Relaxed structures: FePt3

Biaxial strain was applied to FePt3 in the (001) plane. Positive strain is tensile. The atoms and the rest of the lattice relaxed, so that the only stress is the imposed one.

FePt3 (P4/mmm), +0.5% biaxial strain in the (001) plane, spin-polarized, relaxed in PBEsol (VASP):
{"group": "P4/mmm", "cell": {"a": 3.885, "c": 3.802}, "sites": [["Fe", "1a", 0, 0, 0], ["Pt", "1c", 0.5, 0.5, 0], ["Pt", "2e", 0, 0.5, 0.5]]}

FePt3 (P4/mmm), +1% biaxial strain in the (001) plane, spin-polarized, relaxed in PBEsol (VASP):
{"group": "P4/mmm", "cell": {"a": 3.905, "c": 3.779}, "sites": [["Fe", "1a", 0, 0, 0], ["Pt", "1c", 0.5, 0.5, 0], ["Pt", "2e", 0, 0.5, 0.5]]}

FePt3 (P4/mmm), +1.5% biaxial strain in the (001) plane, spin-polarized, relaxed in PBEsol (VASP):
{"group": "P4/mmm", "cell": {"a": 3.924, "c": 3.756}, "sites": [["Fe", "1a", 0, 0, 0], ["Pt", "1c", 0.5, 0.5, 0], ["Pt", "2e", 0, 0.5, 0.5]]}

FePt3 (P4/mmm), +1.5% biaxial strain in the (001) plane, other dimensions held, spin-polarized, relaxed in PBEsol (VASP):
{"group": "P4/mmm", "cell": {"a": 3.924, "c": 3.825}, "sites": [["Fe", "1a", 0, 0, 0], ["Pt", "1c", 0.5, 0.5, 0], ["Pt", "2e", 0, 0.5, 0.5]]}
